Computed properties of Nb3Mo2CrC5N (Cm)

This crystal was built from Nb3Mo2CrN6 (C2/m; itself made from MoN by substitution) by replacing 83.3% of the N by C in an ordered pattern.

The geometry is from PBEsol (our DFT code, 420 eV cutoff) under symmetry constraints. Values from the machine-learned potential PET-OMat-S follow a separate relaxation.

Computing times, on virtual CPUs of a shared AMD EPYC server
Method | k-points | One run
PBEsol (our DFT code) | 11×11×5 | 2.5 min on 2 CPUs
r2SCAN (VASP) | 11×11×5 | not given
MVS (VASP) | 11×11×5 | not given
HSE06 (our DFT code) | 10×10×5 | 2.5 min on 16 CPUs
PET-OMat-S | n/a | under 1 s on 1 CPU
One run is the wall time to compute the 12-atom cell from scratch, at fixed geometry with those k-points, plus any analysis of its bands, orbitals and charges, which differs between methods.

The formation energy's elemental references include diamond-cubic C. Bulk Nb3Mo2CrC5N was computed with parallel spins. At its relaxed geometry under PBEsol, the lower of two antiparallel starts ends about 20 meV per magnetic atom lower, so the moment, gap and stability given are not the ground state's.

{"space_group": "Cm (No. 8)", "abc_angstrom": [12.322, 2.943, 7.577], "angles": [90, 113.41, 90], "sites": [["C", "2a", 0.1432, 0, 0.0284], ["N", "2a", 0.5243, 0, 0.3122], ["C", "2a", 0.8097, 0, 0.3582], ["C", "2a", 0.1895, 0, 0.6411], ["C", "2a", 0.4769, 0, 0.6797], ["C", "2a", 0.8583, 0, 0.9735], ["Cr", "2a", 0.0017, 0, 0.5067], ["Nb", "2a", 0.5008, 0, 0.0035], ["Nb", "2a", 0.1614, 0, 0.3351], ["Nb", "2a", 0.8362, 0, 0.6636], ["Mo", "2a", 0.6671, 0, 0.8315], ["Mo", "2a", 0.331, 0, 0.1664]]}

At 0 K, PET-OMat-S finds it unstable, with imaginary vibration in a supercell of 24 atoms (down to 104i cm⁻¹). Its PBEsol energy of mixing from Nb3Mo2CrN6 and Nb3Mo2CrC6 in the C2/m structure is −12 meV/atom. That counts from a cell that was computed with no moment, though it may have one.

Property | PBEsol | PET-OMat-S
Formation energy (eV/atom) | −0.200 | −0.142
Spin moment per atom (μB) | 0.09 | n/a
Volume per atom (Å³) | 10.51 | 10.83
Bulk modulus (GPa) | n/a | 264

It has no band gap in PBEsol, and the states at the Fermi level are mainly Nb d, Mo d and Cr d.